Computed properties of Nb2Sn (I4/mmm)

The starting structure is a calculated one from the Alexandria database (agm002347743).

We optimised the atoms and lattice with plane-wave r2SCAN in our DFT code, keeping the symmetry. We then ran the hybrid HSE06 (our DFT code) on the result. For comparison we relaxed it with PBEsol (our DFT code) and the machine-learned potential MACE-MPA-0.

Computing times, on virtual CPUs of a shared Intel Xeon server
Method | k-points | One run
r2SCAN (our DFT code) | 11×11×11 | 48 s on 1 CPU
r2SCAN (GPAW) | 11×11×11 | not given
PBEsol (our DFT code) | 11×11×11 | 35 s on 1 CPU
MVS (VASP) | 11×11×11 | not given
r2SCAN+SOC (our DFT code) | 11×11×11 | 54 s on 1 CPU
HSE06 (our DFT code) | 10×10×10 | 47 s on 4 CPUs
HISS (our DFT code) | 10×10×10 | 53 s on 4 CPUs
MACE-MPA-0 | n/a | under 1 s on 1 CPU
PBEsol+DMFT (w2dynamics) | 12×12×12 | not given
One run is the wall time to compute the 3-atom cell from scratch, at fixed geometry with those k-points, plus any analysis of its bands, orbitals and charges, which differs between methods. DMFT's k-points and times are for primitive cells, which can have fewer atoms, and one run covers its bands and all the iterations of its loop.

The Fermi velocity is from interpolated bands, which at times puts it 10 to 20% too low. HSE06 tends to make a metal's bands too wide and its moments too large, so a GGA is often nearer to measurement. The density of states is a broadened average over interpolated bands, and can be 20% or more from the value at the Fermi level itself.

data_Nb2Sn
_symmetry_space_group_name_H-M 'I4/mmm'
_symmetry_Int_Tables_number 139
_cell_length_a 3.551
_cell_length_b 3.551
_cell_length_c 9.109
_cell_angle_alpha 90
_cell_angle_beta 90
_cell_angle_gamma 90
loop_
_atom_site_label
_atom_site_fract_x
_atom_site_fract_y
_atom_site_fract_z
Nb1 0 0 0.3264
Sn1 0 0 0

Formation energy (eV/atom): r2SCAN gives −0.196, PBEsol gives −0.204, MACE-MPA-0 gives −0.144
Volume per atom (Å³): r2SCAN gives 19.14, PBEsol gives 18.69, MACE-MPA-0 gives 19.41
Bulk modulus (GPa): PBEsol gives 166, MACE-MPA-0 gives 163
Density of states at E_F (states/eV per atom): r2SCAN gives 0.44, HSE06 gives 0.33, PBEsol gives 0.50
Shear modulus (GPa): PBEsol gives 85, MACE-MPA-0 gives 73
Debye temperature from elasticity (K): PBEsol gives 385, MACE-MPA-0 gives 360
Highest phonon at Γ (cm⁻¹): PBEsol gives 214, MACE-MPA-0 gives 192
Mean Fermi velocity (10⁵ m/s): r2SCAN gives 4.7, HSE06 gives 5.6, PBEsol gives 4.5

It has no band gap in r2SCAN, and the states at the Fermi level are mainly Nb d. It has none in HSE06 or HISS either. Dynamical mean-field theory (PBEsol+DMFT in w2dynamics; U = 3 eV and J = 0.48 eV on Nb d) describes the paramagnet at 600 K. Such results depend on U and J. The paramagnet is a Fermi liquid. It has a mass enhancement of 1.1 and no large unscreened d moment.

At 0 K, PBEsol finds no imaginary vibration at the zone centre.